Trigonal InGeP from first principles

InGeP was derived from NaGeP (P63mc; itself a constructed crystal) by replacing Na by In, then relaxing it anew from a structure of space group R3m.

Method
The geometry is from r2SCAN (VASP, 500 eV cutoff) under symmetry constraints. Single-point runs followed with the hybrid HSE06 (VASP) and RPA@r2SCAN (VASP). Values from PBEsol (GPAW) follow a separate relaxation.

Computing times, on virtual CPUs of a shared Intel Xeon server
Method | k-points | One run
r2SCAN (VASP) | 12×12×12 | not given
r2SCAN (GPAW) | 12×12×12 | 4.9 min on 6 CPUs
PBEsol (GPAW) | 12×12×12 | 3.3 min on 2 CPUs
r2SCAN+D3(BJ) (VASP) | 12×12×12 | not given
OFR2 (VASP) | 12×12×12 | not given
HSE06 (VASP) | 10×10×10 | not given
RPA@r2SCAN (VASP) | n/a | not given
One run is the wall time to compute the 3-atom cell from scratch, at fixed geometry with those k-points, plus any analysis of its bands, orbitals and charges, which differs between methods. HSE06 (VASP) takes its exact exchange from every second k-point along each axis. The RPA's time for a cell covers about twenty starts of its program, on the primitive cell and several k-meshes, which count as one run.

The formation energy's elemental references include orthorhombic P. The RPA's numerical error is about 5 meV per atom in a crystal with a clear gap and 15 in one without, or at times three times that, so it doesn't resolve smaller differences. The Fermi velocity is from interpolated bands, which at times puts it 10 to 20% too low. HSE06 tends to make a metal's bands too wide and its moments too large, so a GGA is often nearer to measurement. The density of states is a broadened average over interpolated bands, and can be 20% or more from the value at the Fermi level itself.

Properties
Method | Formation energy (eV/atom) | Volume per atom (Å³) | Density of states at E_F (states/eV per atom) | Mean Fermi velocity (10⁵ m/s)
r2SCAN | 0.077 | 23.12 | 0.29 | 8.2
HSE06 | n/a | n/a | 0.26 | 9.1
PBEsol | 0.041 | 21.87 | 0.29 | 8.8
RPA@r2SCAN | 0.069 | n/a | n/a | n/a

It has no band gap in r2SCAN. It has none in HSE06 either.

Stability
At 0 K, the machine-learned potential PET-OMAD-S finds no imaginary vibration in a supercell of 24 atoms. In r2SCAN another structure, of space group P3m1, lies 33 meV/atom lower. In RPA@r2SCAN (VASP), at the r2SCAN geometry, another structure, of space group P3m1, lies 1 meV/atom lower.

Structure
The crystal is trigonal (R3m). Its primitive cell in extended XYZ format, in Å:
3
Lattice="1.8079 3.1314 0 -1.8079 3.1314 0 0 -2.0876 6.126" pbc="T T T"
In 0 0 0
P 0 0 3.781
Ge 0 4.175 2.594